Tetragonal MoGeSi from first principles

This crystal was built from WGeSi (P4mm; itself made from WSi2 by substitution) by replacing W by Mo.

How was it computed?
PBEsol: plane-wave DFT (Quantum ESPRESSO), gave the structure
MACE-MPA-0: machine-learned potential, relaxed for itself
r2SCAN: meta-GGA DFT (GPAW), at the PBEsol geometry

Computing times, on virtual CPUs of a shared server
Method | k-points | One run
PBEsol (Quantum ESPRESSO) | 10×10×2 | 5.5 min on 8 CPUs
r2SCAN (GPAW) | 10×10×2 | not given
MACE-MPA-0 | n/a | under 1 s on 1 CPU
One run is the wall time to compute the 12-atom cell from scratch, at fixed geometry with those k-points, plus any analysis of its bands, orbitals and charges, which differs between methods.

The density of states is a broadened average over interpolated bands, and can be 20% or more from the value at the Fermi level itself.

Where are the atoms?
The crystal is tetragonal (P4mm). Its primitive cell in POSCAR format:
MoGeSi
1.0
3.2444 0 0
0 3.2444 0
0 0 16.0222
Si Ge Mo
4 4 4
Direct
0 0 0.8368
0 0 0.3287
0.5 0.5 0.0779
0.5 0.5 0.9183
0 0 0.6734
0.5 0.5 0.5815
0.5 0.5 0.4146
0 0 0.1655
0 0 0.999
0.5 0.5 0.7571
0 0 0.4984
0.5 0.5 0.2489

What is known of its stability?
At 0 K, MACE-MPA-0 finds no imaginary vibration in a supercell of 48 atoms.

What does the calculation predict?
Property | Method and value
Formation energy (eV/atom) | PBEsol gives −0.407, MACE-MPA-0 gives −0.312
Volume per atom (Å³) | PBEsol gives 14.05, MACE-MPA-0 gives 14.50
Bulk modulus (GPa) | MACE-MPA-0 gives 191
Density of states within 0.4 eV of E_F (states/eV per atom) | PBEsol gives 0.17, r2SCAN gives 0.13

It has no band gap in PBEsol, and the states at the Fermi level are mainly Mo d.